Relaxed structures: Ti3CrN4

One point defect at a time was put into Ti3CrN4: N vacancy (site 3 of 3); Cr vacancy; H interstitial. The perfect cell has 32 atoms. Its lattice was held, and the atoms relaxed.

Ti3CrN4 (Pmmm), spin-polarized, relaxed in PBEsol:
{"group": "Pmmm", "cell": {"a": 2.961, "b": 4.183, "c": 5.855}, "sites": [["Cr", "1h", 0.5, 0.5, 0.5], ["N", "1b", 0.5, 0, 0], ["N", "1d", 0.5, 0, 0.5], ["N", "2r", 0, 0.5, 0.2555], ["Ti", "1f", 0.5, 0.5, 0], ["Ti", "2q", 0, 0, 0.2539]]}

A neutral N vacancy (site 3 of 3) in Ti3CrN4 (Pmmm), 32-atom cell, spin-polarized, relaxed in PBEsol:
{"group": "Fmmm", "cell": {"a": 8.366, "b": 11.711, "c": 11.843}, "sites": [["Cr", "8d", 0.25, 0, 0.25], ["Cr", "8g", 0.2474, 0, 0.5], ["N", "4b", 0, 0, 0.5], ["N", "8c", 0, 0.25, 0.25], ["N", "8h", 0, 0.2487, 0], ["N", "8i", 0, 0, 0.2491], ["N", "32p", 0.2489, 0.1216, 0.1244], ["Ti", "8e", 0.25, 0.25, 0], ["Ti", "8f", 0.25, 0.25, 0.25], ["Ti", "16m", 0, 0.1224, 0.3758], ["Ti", "16m", 0, 0.1264, 0.1285]]}

A neutral Cr vacancy in Ti3CrN4 (Pmmm), 32-atom cell, spin-polarized, relaxed in PBEsol:
{"group": "Fmmm", "cell": {"a": 8.366, "b": 11.711, "c": 11.843}, "sites": [["Cr", "4b", 0, 0, 0.5], ["Cr", "8i", 0, 0, 0.2419], ["N", "8d", 0.25, 0, 0.25], ["N", "8e", 0.25, 0.25, 0], ["N", "8f", 0.25, 0.25, 0.25], ["N", "8g", 0.2443, 0, 0.5], ["N", "16m", 0, 0.1223, 0.3743], ["N", "16m", 0, 0.1265, 0.1266], ["Ti", "8c", 0, 0.25, 0.25], ["Ti", "8h", 0, 0.2434, 0], ["Ti", "32p", 0.2465, 0.1206, 0.1231]]}

A neutral H interstitial in Ti3CrN4 (Pmmm), 32-atom cell, spin-polarized, relaxed in PBEsol:
33
Lattice="0 4.1829 5.8554 0 -4.1829 5.8554 5.9214 -4.1829 0" pbc="T T T"
Ti 5.905 -4.137 1.485
N 2.913 -2.075 1.518
N 4.41 -4.153 2.928
H 2.201 -3.433 2.928
Cr 4.403 -2.069 2.928
Cr 1.369 -1.813 2.928
N 1.46 0.128 2.928
N 2.913 -2.075 4.337
N 5.892 -6.232 4.354
Ti 5.905 -4.137 4.37
N 5.906 -2.048 4.358
Ti 2.942 0.034 4.358
Ti 3.027 -4.201 4.493
Ti 1.467 -2.06 5.833
Ti 4.43 -2.046 5.845
N 4.436 0.039 5.835
Ti 4.43 -6.229 5.866
N 1.462 -4.151 5.858
N 4.436 -4.144 5.875
N 1.462 0.032 5.853
Ti 1.467 2.123 5.878
Ti 3.027 -0.019 7.218
Ti 5.851 -4.144 7.301
N 2.937 -2.061 7.344
N 5.906 -6.231 7.352
Ti 2.942 -4.149 7.353
N 5.892 -2.049 7.357
N 4.426 -4.152 8.783
Cr 4.408 -2.069 8.783
Cr 1.46 -2.037 8.783
N 1.435 0.014 8.783
N 2.937 -2.061 10.222
Ti 5.851 -4.144 10.266
